Monoclinic InAgSe2 from first principles

This crystal was built from YAgS2 (P2/m) by replacing S by Se, then replacing Y by In.

Our DFT code relaxed the cell in r2SCAN, with our DFT code's soft PAW datasets, plane waves to 500 eV, Gaussian smearing of 0.1 eV. That geometry also served for the hybrid HSE06 (VASP). A copy was also relaxed with PBEsol (our DFT code) and the machine-learned potential PET-OMat-S.

Computing times, on virtual CPUs of a shared AMD EPYC server
Method | k-points | One run
r2SCAN (our DFT code) | 5×9×5 | 90 s on 1 CPU
r2SCAN (VASP) | 5×9×5 | not given
PBEsol (our DFT code) | 5×9×5 | 52 s on 1 CPU
LAK (VASP) | 5×9×5 | not given
TASK (VASP) | 5×9×5 | not given
HSE06 (VASP) | 3×5×3 | not given
PET-OMat-S | n/a | under 1 s on 1 CPU
One run is the wall time to compute the 8-atom cell from scratch, at fixed geometry with those k-points, plus any analysis of its bands, orbitals and charges, which differs between methods.

The density of states is a broadened average over interpolated bands, and can be 20% or more from the value at the Fermi level itself.

The crystal is monoclinic (P2/m). Its primitive cell in POSCAR format:
InAgSe2
1.0
7.2157 0 -0.0329
0 4.0189 0
-0.1665 0 6.8514
Se In Ag
4 2 2
Direct
0.2077 0 0.3347
0.7923 0 0.6653
0.2211 0.5 0.8308
0.7789 0.5 0.1692
0 0 0
0 0.5 0.5
0.4426 0 0.7101
0.5574 0 0.2899

Band gap (eV): r2SCAN gives 0.23, HSE06 gives 0.63, PBEsol gives 0.00
Formation energy (eV/atom): r2SCAN gives −0.467, PBEsol gives −0.312, PET-OMat-S gives −0.342
Volume per atom (Å³): r2SCAN gives 24.83, PBEsol gives 24.19, PET-OMat-S gives 25.90
Bulk modulus (GPa): PBEsol gives 53, PET-OMat-S gives 40
Density of states at E_F (states/eV per atom): PBEsol gives 0.15
Shear modulus (GPa): PBEsol gives 16, PET-OMat-S gives 11
Debye temperature from elasticity (K): PBEsol gives 179, PET-OMat-S gives 152
Highest phonon at Γ (cm⁻¹): PBEsol gives 208, PET-OMat-S gives 198

A sample of this composition has been made, with a cell that fits I-42d (quoted by Ozaki and Adachi, 2006).

At 0 K, PBEsol finds no imaginary vibration at the zone centre, though PET-OMat-S finds a vibration that is very soft or unstable.